Hexagonal BaLa2Zr from first principles

This crystal was modelled from BaY2Zr (P-6m2; itself made from LaY by substitution) by replacing Y by La.

How was it computed?
We optimised the atoms and lattice with plane-wave PBEsol in VASP, keeping the symmetry. For comparison we relaxed it with the machine-learned potential PET-OMat-S.

Computing times, on virtual CPUs of a shared server
Method | k-points | One run
PBEsol (VASP) | 11×11×3 | 4.4 min on 1 CPU
TPSS (VASP) | 11×11×3 | 27 min on 1 CPU
PET-OMat-S | n/a | under 1 s on 1 CPU
One run is the wall time to compute the 4-atom cell from scratch, at fixed geometry with those k-points, plus any analysis of its bands, orbitals and charges, which differs between methods.

A machine-learned potential finds that this structure, once disturbed, distorts and gains at least 10 meV per atom. The density of states is a broadened average over interpolated bands, and can be 20% or more from the value at the Fermi level itself. In a related crystal, the mean Fermi velocity still moved on a denser k-mesh. The Fermi velocity is from interpolated bands, which at times puts it 10 to 20% too low.

Where are the atoms?
{"space_group": "P-6m2 (No. 187)", "abc_angstrom": [3.586, 3.586, 11.957], "angles": [90, 90, 120], "sites": [["La", "2g", 0, 0, 0.2825], ["Zr", "1d", 0.3333, 0.6667, 0.5], ["Ba", "1e", 0.6667, 0.3333, 0]]}

What is known of its stability?
At 0 K, PET-OMat-S finds it unstable, with imaginary vibration in a supercell of 64 atoms (down to 56i cm⁻¹). In PBEsol it is unstable against its elements.

What does the calculation predict?
Property | PBEsol | PET-OMat-S
Formation energy (eV/atom) | 0.226 | 0.245
Volume per atom (Å³) | 33.28 | 36.29
Bulk modulus (GPa) | n/a | 22
Density of states at E_F (states/eV per atom) | 1.48 | n/a
Mean Fermi velocity (10⁵ m/s) | 2.4 | n/a

It has no band gap in PBEsol, and the states at the Fermi level are mainly La d and Zr d.